Relaxed structures: LaMnO3

In LaMnO3, every Mn atom was replaced by Al or Fe. Each began in the structure of LaMnO3, and the atoms and the lattice relaxed within its symmetry.

LaMnO3 (Pm-3m), spin-polarized, unstable to distortion according to a learned potential, relaxed in PBE (GPAW):
{"group": "Pm-3m", "cell": {"a": 3.913}, "sites": [["La", "1a", 0, 0, 0], ["Mn", "1b", 0.5, 0.5, 0.5], ["O", "3c", 0, 0.5, 0.5]]}

LaAlO3 (Pm-3m), held on the lattice of LaMnO3, relaxed in PBE (GPAW):
{"group": "Pm-3m", "cell": {"a": 3.913}, "sites": [["Al", "1b", 0.5, 0.5, 0.5], ["La", "1a", 0, 0, 0], ["O", "3c", 0, 0.5, 0.5]]}
